Relaxed structures: Zr6NiCl15

In Zr6NiCl15, one Cl atom in 30 (site 1 of 2) was replaced by S or Te. All runs used one cell of 44 atoms, in which the atoms and the lattice relaxed.

Zr6NiCl15 (Im-3m), relaxed in r2SCAN (VASP):
{"group": "Im-3m", "cell": {"a": 10.253}, "sites": [["Cl", "6b", 0, 0, 0.5], ["Cl", "24h", 0, 0.2479, 0.2479], ["Ni", "2a", 0, 0, 0], ["Zr", "12e", 0, 0, 0.2419]]}

Zr6NiCl15 (Im-3m), relaxed in PBEsol (VASP):
{"group": "Im-3m", "cell": {"a": 10.158}, "sites": [["Cl", "6b", 0, 0, 0.5], ["Cl", "24h", 0, 0.2483, 0.2483], ["Ni", "2a", 0, 0, 0], ["Zr", "12e", 0, 0, 0.2427]]}

Zr6NiCl15 (Im-3m), relaxed in BEEF-vdW (VASP):
{"group": "Im-3m", "cell": {"a": 10.408}, "sites": [["Cl", "6b", 0, 0, 0.5], ["Cl", "24h", 0, 0.2455, 0.2455], ["Ni", "2a", 0, 0, 0], ["Zr", "12e", 0, 0, 0.2408]]}

S substituting for Cl (site 1 of 2) in Zr6NiCl15 (Im-3m), 1 in 30, relaxed in r2SCAN (VASP):
{"group": "P4/mmm", "cell": {"a": 10.271, "c": 10.189}, "sites": [["Cl", "1c", 0.5, 0.5, 0], ["Cl", "2e", 0, 0.5, 0.5], ["Cl", "2f", 0, 0.5, 0], ["Cl", "4j", 0.2469, 0.2469, 0], ["Cl", "4k", 0.253, 0.253, 0.5], ["Cl", "8s", 0, 0.249, 0.2483], ["Cl", "8t", 0.2526, 0.5, 0.2509], ["Ni", "1a", 0, 0, 0], ["Ni", "1d", 0.5, 0.5, 0.5], ["S", "1b", 0, 0, 0.5], ["Zr", "2g", 0, 0, 0.2573], ["Zr", "2h", 0.5, 0.5, 0.2574], ["Zr", "4l", 0, 0.2401, 0], ["Zr", "4o", 0.258, 0.5, 0.5]]}

S substituting for Cl (site 1 of 2) in Zr6NiCl15 (Im-3m), 1 in 30, relaxed in PBEsol (VASP):
{"group": "P4/mmm", "cell": {"a": 10.173, "c": 10.098}, "sites": [["Cl", "1c", 0.5, 0.5, 0], ["Cl", "2e", 0, 0.5, 0.5], ["Cl", "2f", 0, 0.5, 0], ["Cl", "4j", 0.2474, 0.2474, 0], ["Cl", "4k", 0.2524, 0.2524, 0.5], ["Cl", "8s", 0, 0.2496, 0.2486], ["Cl", "8t", 0.2522, 0.5, 0.2505], ["Ni", "1a", 0, 0, 0], ["Ni", "1d", 0.5, 0.5, 0.5], ["S", "1b", 0, 0, 0.5], ["Zr", "2g", 0, 0, 0.2564], ["Zr", "2h", 0.5, 0.5, 0.2566], ["Zr", "4l", 0, 0.2413, 0], ["Zr", "4o", 0.2571, 0.5, 0.5]]}

S substituting for Cl (site 1 of 2) in Zr6NiCl15 (Im-3m), 1 in 30, relaxed in BEEF-vdW (VASP):
{"group": "P4/mmm", "cell": {"a": 10.432, "c": 10.314}, "sites": [["Cl", "1c", 0.5, 0.5, 0], ["Cl", "2e", 0, 0.5, 0.5], ["Cl", "2f", 0, 0.5, 0], ["Cl", "4j", 0.2443, 0.2443, 0], ["Cl", "4k", 0.2554, 0.2554, 0.5], ["Cl", "8s", 0, 0.2463, 0.2467], ["Cl", "8t", 0.2551, 0.5, 0.2527], ["Ni", "1a", 0, 0, 0], ["Ni", "1d", 0.5, 0.5, 0.5], ["S", "1b", 0, 0, 0.5], ["Zr", "2g", 0, 0, 0.2583], ["Zr", "2h", 0.5, 0.5, 0.2581], ["Zr", "4l", 0, 0.2389, 0], ["Zr", "4o", 0.2592, 0.5, 0.5]]}

Te substituting for Cl (site 1 of 2) in Zr6NiCl15 (Im-3m), 1 in 30, relaxed in r2SCAN (VASP):
{"group": "P4/mmm", "cell": {"a": 10.262, "c": 10.524}, "sites": [["Cl", "1c", 0.5, 0.5, 0], ["Cl", "2e", 0, 0.5, 0.5], ["Cl", "2f", 0, 0.5, 0], ["Cl", "4j", 0.2477, 0.2477, 0], ["Cl", "4k", 0.2533, 0.2533, 0.5], ["Cl", "8s", 0, 0.2504, 0.2393], ["Cl", "8t", 0.2527, 0.5, 0.2575], ["Ni", "1a", 0, 0, 0], ["Ni", "1d", 0.5, 0.5, 0.5], ["Te", "1b", 0, 0, 0.5], ["Zr", "2g", 0, 0, 0.2394], ["Zr", "2h", 0.5, 0.5, 0.2611], ["Zr", "4l", 0, 0.2417, 0], ["Zr", "4o", 0.2584, 0.5, 0.5]]}

Te substituting for Cl (site 1 of 2) in Zr6NiCl15 (Im-3m), 1 in 30, relaxed in PBEsol (VASP):
{"group": "P4/mmm", "cell": {"a": 10.16, "c": 10.438}, "sites": [["Cl", "1c", 0.5, 0.5, 0], ["Cl", "2e", 0, 0.5, 0.5], ["Cl", "2f", 0, 0.5, 0], ["Cl", "4j", 0.2482, 0.2482, 0], ["Cl", "4k", 0.2525, 0.2525, 0.5], ["Cl", "8s", 0, 0.2507, 0.2396], ["Cl", "8t", 0.2522, 0.5, 0.2575], ["Ni", "1a", 0, 0, 0], ["Ni", "1d", 0.5, 0.5, 0.5], ["Te", "1b", 0, 0, 0.5], ["Zr", "2g", 0, 0, 0.2388], ["Zr", "2h", 0.5, 0.5, 0.2605], ["Zr", "4l", 0, 0.2427, 0], ["Zr", "4o", 0.2574, 0.5, 0.5]]}

Te substituting for Cl (site 1 of 2) in Zr6NiCl15 (Im-3m), 1 in 30, relaxed in BEEF-vdW (VASP):
{"group": "P4/mmm", "cell": {"a": 10.404, "c": 10.662}, "sites": [["Cl", "1c", 0.5, 0.5, 0], ["Cl", "2e", 0, 0.5, 0.5], ["Cl", "2f", 0, 0.5, 0], ["Cl", "4j", 0.2455, 0.2455, 0], ["Cl", "4k", 0.2551, 0.2551, 0.5], ["Cl", "8s", 0, 0.2483, 0.2376], ["Cl", "8t", 0.2548, 0.5, 0.2594], ["Ni", "1a", 0, 0, 0], ["Ni", "1d", 0.5, 0.5, 0.5], ["Te", "1b", 0, 0, 0.5], ["Zr", "2g", 0, 0, 0.2396], ["Zr", "2h", 0.5, 0.5, 0.2623], ["Zr", "4l", 0, 0.2407, 0], ["Zr", "4o", 0.2592, 0.5, 0.5]]}
